Relaxed structures: Ba4IrO6

In Ba4IrO6, one Ir atom in 4 was replaced by In, Sb or Pt. All runs used one cell of 44 atoms, in which the atoms and the lattice relaxed.

In substituting for Ir in Ba4IrO6 (R-3c), 1 in 4, spin-polarized, relaxed in r2SCAN:
{"group": "R-3", "cell": {"a": 10.311, "c": 25.312}, "sites": [["Ba", "6c", 0, 0, 0.1262], ["Ba", "6c", 0, 0, 0.3754], ["Ba", "18f", 0.0005, 0.366, 0.1245], ["Ba", "18f", 0.0013, 0.3678, 0.6254], ["In", "3a", 0, 0, 0], ["Ir", "3b", 0, 0, 0.5], ["Ir", "6c", 0, 0, 0.2508], ["O", "18f", 0.0162, 0.1714, 0.5458], ["O", "18f", 0.0233, 0.8479, 0.7949], ["O", "18f", 0.0236, 0.8488, 0.2967], ["O", "18f", 0.0295, 0.1901, 0.0513]]}

In substituting for Ir in Ba4IrO6 (R-3c), 1 in 4, spin-polarized, relaxed in PBEsol:
{"group": "R-3", "cell": {"a": 10.198, "c": 25.086}, "sites": [["Ba", "6c", 0, 0, 0.126], ["Ba", "6c", 0, 0, 0.375], ["Ba", "18f", 0.0005, 0.3658, 0.1246], ["Ba", "18f", 0.001, 0.367, 0.6253], ["In", "3a", 0, 0, 0], ["Ir", "3b", 0, 0, 0.5], ["Ir", "6c", 0, 0, 0.2506], ["O", "18f", 0.0153, 0.1714, 0.5463], ["O", "18f", 0.0229, 0.8468, 0.7953], ["O", "18f", 0.023, 0.8474, 0.2968], ["O", "18f", 0.03, 0.192, 0.0517]]}

Sb substituting for Ir in Ba4IrO6 (R-3c), 1 in 4, spin-polarized, relaxed in r2SCAN:
{"group": "R-3", "cell": {"a": 10.271, "c": 25.385}, "sites": [["Ba", "6c", 0, 0, 0.1294], ["Ba", "6c", 0, 0, 0.3748], ["Ba", "18f", 0.004, 0.3691, 0.8752], ["Ba", "18f", 0.0093, 0.3711, 0.3754], ["Ir", "3b", 0, 0, 0.5], ["Ir", "6c", 0, 0, 0.2508], ["O", "18f", 0.0199, 0.1786, 0.2987], ["O", "18f", 0.0209, 0.18, 0.7973], ["O", "18f", 0.0232, 0.8512, 0.0461], ["O", "18f", 0.0235, 0.8485, 0.5455], ["Sb", "3a", 0, 0, 0]]}

Sb substituting for Ir in Ba4IrO6 (R-3c), 1 in 4, spin-polarized, relaxed in PBEsol:
{"group": "R-3", "cell": {"a": 10.168, "c": 25.119}, "sites": [["Ba", "6c", 0, 0, 0.1293], ["Ba", "6c", 0, 0, 0.3754], ["Ba", "18f", 0.0001, 0.6333, 0.8748], ["Ba", "18f", 0.0084, 0.6395, 0.3756], ["Ir", "3b", 0, 0, 0.5], ["Ir", "6c", 0, 0, 0.2507], ["O", "18f", 0.0198, 0.8419, 0.298], ["O", "18f", 0.0212, 0.8419, 0.7969], ["O", "18f", 0.0222, 0.1776, 0.5468], ["O", "18f", 0.0222, 0.1738, 0.0467], ["Sb", "3a", 0, 0, 0]]}

Pt substituting for Ir in Ba4IrO6 (R-3c), 1 in 4, spin-polarized, relaxed in r2SCAN:
{"group": "R-3", "cell": {"a": 10.251, "c": 25.272}, "sites": [["Ba", "6c", 0, 0, 0.1258], ["Ba", "6c", 0, 0, 0.375], ["Ba", "18f", 0.0002, 0.3674, 0.8751], ["Ba", "18f", 0.0005, 0.6328, 0.6251], ["Ir", "3b", 0, 0, 0.5], ["Ir", "6c", 0, 0, 0.2502], ["O", "18f", 0.0213, 0.8447, 0.0474], ["O", "18f", 0.0221, 0.1765, 0.2968], ["O", "18f", 0.0222, 0.177, 0.7964], ["O", "18f", 0.0224, 0.8458, 0.5466], ["Pt", "3a", 0, 0, 0]]}

Pt substituting for Ir in Ba4IrO6 (R-3c), 1 in 4, spin-polarized, relaxed in PBEsol:
{"group": "R-3", "cell": {"a": 10.139, "c": 25.029}, "sites": [["Ba", "6c", 0, 0, 0.1257], ["Ba", "6c", 0, 0, 0.3749], ["Ba", "18f", 0.0001, 0.6335, 0.8751], ["Ba", "18f", 0.0004, 0.3669, 0.625], ["Ir", "3b", 0, 0, 0.5], ["Ir", "6c", 0, 0, 0.2501], ["O", "18f", 0.0209, 0.1774, 0.0476], ["O", "18f", 0.0216, 0.8445, 0.297], ["O", "18f", 0.0216, 0.8441, 0.7967], ["O", "18f", 0.0217, 0.177, 0.5469], ["Pt", "3a", 0, 0, 0]]}
